Crystal record: Ti4TaCrC4 (P3m1)

Ti4TaCrC4 was derived from Ti4TaVC4 (P3m1; itself made from Ti3C2 by substitution) by replacing V by Cr.

Method
Structure relaxed by PBEsol in our DFT code. Also run on that structure: the hybrid HSE06 (our DFT code). Relaxed separately: the machine-learned potential MACE-MPA-0 and r2SCAN (VASP).

Computing times, on virtual CPUs of a shared AMD EPYC server
Method | k-points | One run
PBEsol (our DFT code) | 11×11×2 | 52 s on 1 CPU
r2SCAN (VASP) | 11×11×2 | not given
HSE06 (our DFT code) | 10×10×2 | 2.5 min on 6 CPUs
MACE-MPA-0 | n/a | under 1 s on 1 CPU
One run is the wall time to compute the 10-atom cell from scratch, at fixed geometry with those k-points, plus any analysis of its bands, orbitals and charges, which differs between methods.

A machine-learned potential finds that this structure, once disturbed, distorts and gains at least 112 meV per atom. The formation energy's elemental references include diamond-cubic C. HSE06 tends to make a metal's bands too wide and its moments too large, so a GGA is often nearer to measurement. The density of states is a broadened average over interpolated bands, and can be 20% or more from the value at the Fermi level itself. The spins were started parallel, and another order may lie lower.

Structure
The crystal is trigonal (P3m1). Its primitive cell in extended XYZ format, in Å:
10
Lattice="3.0374 0 0 -1.5187 2.6305 0 0 0 14.6312" pbc="T T T"
C 0 0 13.461
C 1.519 0.877 5.987
C 0 0 8.547
C 1.519 0.877 1.411
Ti 1.519 0.877 12.403
Ti 1.519 0.877 9.611
Ti 0 1.754 0.115
Ti 0 1.754 7.245
Cr 0 0 2.266
Ta 0 0 4.793

Stability
At 0 K, MACE-MPA-0 finds it unstable, with imaginary vibration at the zone centre (down to 70i cm⁻¹).

Properties
Method | Formation energy (eV/atom) | Spin moment per atom (μB) | Volume per atom (Å³) | Density of states at E_F (states/eV per atom)
PBEsol | −0.587 | 0.01 | 11.69 | 0.52
HSE06 | n/a | 0.21 | n/a | 0.34
MACE-MPA-0 | −0.580 | n/a | 12.10 | n/a
r2SCAN | n/a | 0.24 | n/a | 0.46

It has no band gap in PBEsol, and the states at the Fermi level are mainly Cr d and Ti d. It has none in HSE06 either.